Relaxed structures: Cu2Al2SSe3

The amount of Co in Cu2Al2SSe3 was varied, by putting it in place of one Cu atom in cells of 48, 32 and 16 atoms. In each cell the atoms and the lattice relaxed.

Cu2Al2SSe3 (C2), relaxed in HSE06:
{"group": "C2", "cell": {"a": 12.194, "b": 5.568, "c": 5.555, "beta": 116.66}, "sites": [["Al", "4c", 0.1227, 0.4789, 0.3787], ["Cu", "4c", 0.1184, 0.9986, 0.8536], ["S", "2b", 0, 0.251, 0.5], ["Se", "2a", 0, 0.7279, 0], ["Se", "4c", 0.2498, 0.2334, 0.254]]}

Co substituting for Cu in Cu2Al2SSe3 (C2), 8.33% Co, spin-polarized, relaxed in HSE06:
48
Lattice="3.605 -8.3745 4.9657 -3.6121 -8.3616 -4.939 4.9604 0.018 -9.9434" pbc="T T T"
Se 2.508 -9.807 -11.168
Se 2.553 -4.255 -11.181
Co 0.56 -8.344 -10.713
Se 4.959 -7.082 -9.924
Cu 3.147 -11.135 -9.208
Cu 3.136 -5.592 -9.197
Se 1.269 -7.09 -8.688
Al 5.535 -14.017 -8.059
Al 5.516 -8.474 -8.05
Al 5.515 -2.888 -8.047
S 3.721 -15.265 -7.482
S 3.72 -4.172 -7.456
S 3.723 -9.747 -7.439
Al 1.915 -14.028 -6.831
Al 1.92 -8.479 -6.844
Al 1.924 -2.91 -6.841
Se 0.068 -9.849 -6.198
Se 6.162 -7.057 -6.229
Se 0.07 -4.28 -6.218
Cu 4.285 -11.15 -5.682
Cu -1.805 -8.366 -5.673
Cu 4.287 -5.579 -5.7
Se 2.484 -7.092 -4.965
Se 2.481 -12.664 -4.943
Se 2.477 -1.545 -4.944
Cu 0.672 -11.158 -4.212
Cu 6.766 -8.377 -4.242
Cu 0.679 -5.586 -4.228
Se 4.893 -9.85 -3.689
Se -1.194 -7.061 -3.688
Se 4.892 -4.263 -3.717
Al 3.039 -14.07 -3.076
Al 3.031 -8.475 -3.08
Al 3.031 -2.92 -3.063
S 1.238 -15.332 -2.462
S 1.235 -9.742 -2.465
S 1.236 -4.189 -2.463
Al -0.556 -14.06 -1.854
Al -0.573 -8.482 -1.858
Al -0.552 -2.904 -1.866
Se 3.686 -7.06 -1.259
Cu 1.813 -11.157 -0.724
Cu 1.806 -5.593 -0.707
Se 0.003 -12.654 0.008
Se 0.009 -1.52 0.011
Cu 4.29 -8.38 0.723
Se 2.418 -9.86 1.273
Se 2.412 -4.275 1.27

Co substituting for Cu in Cu2Al2SSe3 (C2), 8.33% Co, spin-polarized, relaxed in PBEsol:
48
Lattice="3.6101 -8.2326 4.922 -3.621 -8.2183 -4.89 4.8934 0.0223 -9.7945" pbc="T T T"
Se 2.373 -9.611 -10.953
Se 2.469 -4.177 -10.976
Co 0.491 -8.186 -10.595
Se 4.889 -6.904 -9.767
Cu 3.083 -10.924 -9.077
Cu 3.062 -5.504 -9.054
Se 1.23 -6.994 -8.658
Al 5.475 -13.767 -7.931
Al 5.463 -8.331 -7.916
Al 5.441 -2.837 -7.91
S 3.688 -15.053 -7.342
S 3.676 -9.632 -7.329
S 3.661 -4.164 -7.347
Al 1.877 -8.337 -6.76
Al 1.876 -13.796 -6.725
Al 1.886 -2.859 -6.743
Se 0.015 -9.681 -6.071
Se 6.092 -6.944 -6.056
Se 0.021 -4.21 -6.094
Cu 4.236 -10.952 -5.598
Cu -1.826 -8.217 -5.62
Cu 4.247 -5.479 -5.617
Se 2.441 -12.384 -4.864
Se 2.449 -6.914 -4.899
Se 2.482 -1.454 -4.872
Cu 0.658 -5.489 -4.161
Cu 0.643 -10.959 -4.138
Cu 6.723 -8.23 -4.107
Se 4.87 -9.679 -3.662
Se -1.185 -6.941 -3.69
Se 4.884 -4.192 -3.691
Al 3.012 -13.835 -3.03
Al 2.992 -8.33 -3.027
Al 3.005 -2.881 -3.007
S 1.22 -15.122 -2.422
S 1.207 -9.625 -2.421
S 1.217 -4.177 -2.424
Al -0.564 -13.824 -1.823
Al -0.599 -8.343 -1.827
Al -0.556 -2.858 -1.843
Se 3.635 -6.938 -1.178
Cu 1.806 -10.96 -0.715
Cu 1.79 -5.491 -0.691
Se -0.002 -12.371 0.007
Se 0.011 -1.44 0.013
Cu 4.301 -8.236 0.733
Se 2.452 -9.69 1.221
Se 2.424 -4.198 1.23

Co substituting for Cu in Cu2Al2SSe3 (C2), 8.33% Co, spin-polarized, relaxed in r2SCAN:
48
Lattice="3.6162 -8.301 4.9458 -3.6219 -8.2872 -4.9184 4.9282 0.018 -9.8686" pbc="T T T"
Se 2.458 -9.718 -11.067
Se 2.509 -4.218 -11.083
Co 0.533 -8.257 -10.663
Se 4.926 -6.995 -9.848
Cu 3.123 -11.032 -9.135
Cu 3.104 -5.542 -9.122
Se 1.251 -7.034 -8.657
Al 5.509 -13.893 -7.995
Al 5.491 -8.402 -7.984
Al 5.485 -2.866 -7.98
S 3.697 -15.15 -7.428
S 3.7 -9.688 -7.384
S 3.694 -4.165 -7.4
Al 1.892 -13.904 -6.781
Al 1.901 -8.407 -6.797
Al 1.904 -2.886 -6.793
Se 0.044 -4.243 -6.158
Se 0.041 -9.763 -6.139
Se 6.131 -6.998 -6.149
Cu -1.821 -8.288 -5.653
Cu 4.267 -5.527 -5.662
Cu 4.263 -11.049 -5.645
Se 2.465 -12.525 -4.904
Se 2.469 -7.004 -4.927
Se 2.473 -1.501 -4.91
Cu 0.661 -11.055 -4.174
Cu 6.751 -8.306 -4.179
Cu 0.669 -5.534 -4.191
Se 4.886 -9.765 -3.673
Se -1.193 -6.999 -3.688
Se 4.888 -4.224 -3.701
Al 3.018 -8.402 -3.052
Al 3.028 -13.949 -3.049
Al 3.018 -2.896 -3.037
S 1.231 -15.223 -2.442
S 1.227 -9.682 -2.445
S 1.227 -4.179 -2.445
Al -0.556 -2.881 -1.856
Al -0.559 -13.939 -1.842
Al -0.579 -8.411 -1.846
Se 3.667 -6.997 -1.219
Cu 1.811 -11.053 -0.723
Cu 1.798 -5.539 -0.706
Se 0.005 -12.515 0.007
Se 0.01 -1.483 0.011
Cu 4.299 -8.304 0.736
Se 2.435 -9.772 1.251
Se 2.423 -4.238 1.251

Co substituting for Cu in Cu2Al2SSe3 (C2), 12.5% Co, spin-polarized, relaxed in HSE06:
32
Lattice="2.4769 5.5924 -4.9842 -2.478 5.5708 4.9595 12.1741 -0.0014 -0.0336" pbc="T T T"
Cu 12.846 5.555 -4.289
Se 4.899 6.881 -3.724
Al 9.115 5.466 -3.119
S 13.399 7.042 -2.597
S 7.321 4.192 -2.505
Al 11.623 2.668 -1.911
Al 5.52 5.458 -1.896
Al 11.601 8.283 -1.932
Se 3.653 4.104 -1.257
Se 9.767 6.884 -1.3
Se 3.681 9.673 -1.276
Cu 7.894 2.784 -0.751
Co 1.744 5.626 -0.829
Cu 7.892 8.361 -0.766
Se 6.093 1.267 -0.013
Se 0.033 4.059 -0.006
Se 6.084 6.855 -0.027
Se 0.011 9.639 -0.009
Cu 4.286 2.778 0.709
Cu 10.392 5.56 0.676
Cu 4.264 8.345 0.711
Se 8.5 4.104 1.227
Se 2.402 6.847 1.232
Se 8.496 9.66 1.228
Al 6.638 5.468 1.849
Al 0.584 2.682 1.872
Al 0.566 8.245 1.875
S 4.855 4.184 2.466
S -1.234 6.973 2.47
Al 3.056 5.451 3.069
Se 7.286 6.872 3.678
Cu -0.671 5.566 4.224

Co substituting for Cu in Cu2Al2SSe3 (C2), 12.5% Co, spin-polarized, relaxed in PBEsol:
32
Lattice="2.4423 5.4992 -4.9066 -2.4435 5.4752 4.879 12.117 -0.0013 0.0232" pbc="T T T"
Cu 12.768 5.46 -4.125
Se 4.891 6.763 -3.697
Al 9.042 5.368 -3.042
S 13.334 6.873 -2.48
S 7.261 4.058 -2.435
Al 11.566 2.625 -1.825
Al 5.471 5.358 -1.837
Al 11.537 8.135 -1.847
Se 3.566 4.052 -1.167
Se 9.684 6.764 -1.197
Se 3.639 9.513 -1.195
Co 1.723 5.54 -0.839
Cu 7.86 2.739 -0.714
Cu 7.845 8.223 -0.734
Se 6.062 1.307 0.005
Se 0.074 4.063 -0.011
Se 6.053 6.794 0.005
Se 0.011 9.537 -0.011
Cu 4.269 2.746 0.718
Cu 10.368 5.463 0.708
Cu 4.232 8.197 0.731
Se 2.403 6.708 1.137
Se 8.504 4.035 1.202
Se 8.474 9.492 1.204
Al 0.57 8.101 1.844
Al 0.599 2.63 1.854
Al 6.628 5.374 1.86
S -1.218 6.799 2.423
S 4.851 4.06 2.45
Al 3.057 5.357 3.025
Se 7.258 6.75 3.727
Cu -0.648 5.478 4.15

Co substituting for Cu in Cu2Al2SSe3 (C2), 12.5% Co, spin-polarized, relaxed in r2SCAN:
32
Lattice="2.4606 5.543 -4.9462 -2.4626 5.5218 4.9214 12.1632 -0.0023 0.0002" pbc="T T T"
Cu 12.824 5.504 -4.208
Se 4.896 6.82 -3.708
Al 9.095 5.414 -3.074
S 7.305 4.126 -2.469
S 13.378 6.958 -2.545
Al 11.608 2.642 -1.865
Al 5.509 5.406 -1.868
Al 11.582 8.209 -1.886
Se 3.63 4.069 -1.216
Se 9.741 6.822 -1.244
Se 3.663 9.588 -1.236
Co 1.74 5.583 -0.836
Cu 7.877 8.29 -0.75
Cu 7.884 2.762 -0.734
Se 6.089 1.282 0.004
Se 0.041 4.053 -0.008
Se 6.076 6.819 -0.01
Se 0.01 9.58 -0.008
Cu 4.287 2.758 0.724
Cu 10.392 5.512 0.706
Cu 4.259 8.272 0.728
Se 8.508 4.069 1.221
Se 2.41 6.781 1.203
Se 8.498 9.572 1.224
Al 0.59 2.657 1.863
Al 6.638 5.418 1.857
Al 0.569 8.169 1.864
S 4.858 4.121 2.463
S -1.228 6.884 2.451
Al 3.062 5.402 3.057
Se 7.282 6.808 3.7
Cu -0.661 5.522 4.187

Co substituting for Cu in Cu2Al2SSe3 (C2), 25% Co, spin-polarized, relaxed in HSE06:
16
Lattice="6.0796 -2.7976 -0.0037 3.6049 2.7734 4.9423 -2.4731 -5.6152 4.9963" pbc="T T T"
Cu 4.266 -2.854 0.739
S 4.826 -1.354 2.419
Al 3.026 -0.116 3.088
Se 1.181 -1.497 3.734
Co 5.347 -2.776 4.151
Se 3.637 -4.343 4.979
Se 3.622 1.242 4.971
Cu 1.823 -2.839 5.69
Se 6.007 -1.565 6.218
Se -0.056 -4.312 6.254
Al 4.179 -5.724 6.858
Al 4.174 -0.158 6.851
S 2.38 -1.436 7.455
Al 6.661 -2.966 8.055
Se 4.81 -4.339 8.701
Cu 2.939 -2.847 9.21

Co substituting for Cu in Cu2Al2SSe3 (C2), 25% Co, spin-polarized, relaxed in PBEsol:
16
Lattice="6.043 -2.7508 0.0263 3.606 2.7236 4.8789 -2.4346 -5.5235 4.9088" pbc="T T T"
Cu 4.236 -2.82 0.797
S 4.808 -1.384 2.422
Al 3.01 -0.122 3.064
Se 1.127 -1.455 3.737
Co 5.322 -2.722 4.08
Se 3.671 -4.196 4.909
Se 3.625 1.28 4.91
Cu 1.855 -2.788 5.596
Se 0.011 -4.24 6.109
Se 6.005 -1.574 6.065
Al 4.193 -5.634 6.778
Al 4.178 -0.165 6.757
S 2.401 -1.476 7.346
Al 6.662 -2.924 7.957
Se 4.809 -4.278 8.655
Cu 2.972 -2.802 9.068

Co substituting for Cu in Cu2Al2SSe3 (C2), 25% Co, spin-polarized, relaxed in r2SCAN:
16
Lattice="6.074 -2.774 0.0136 3.6148 2.7484 4.9197 -2.4556 -5.5657 4.9564" pbc="T T T"
Cu 4.263 -2.833 0.766
S 4.825 -1.365 2.415
Al 3.028 -0.116 3.078
Se 1.173 -1.483 3.735
Co 5.353 -2.746 4.121
Se 3.632 1.257 4.95
Se 3.656 -4.275 4.955
Cu 1.846 -2.812 5.661
Se -0.025 -4.272 6.19
Se 6.025 -1.561 6.167
Al 4.197 -5.675 6.826
Al 4.187 -0.161 6.817
S 2.398 -1.452 7.413
Al 6.678 -2.944 8.022
Se 4.822 -4.304 8.683
Cu 2.962 -2.819 9.149
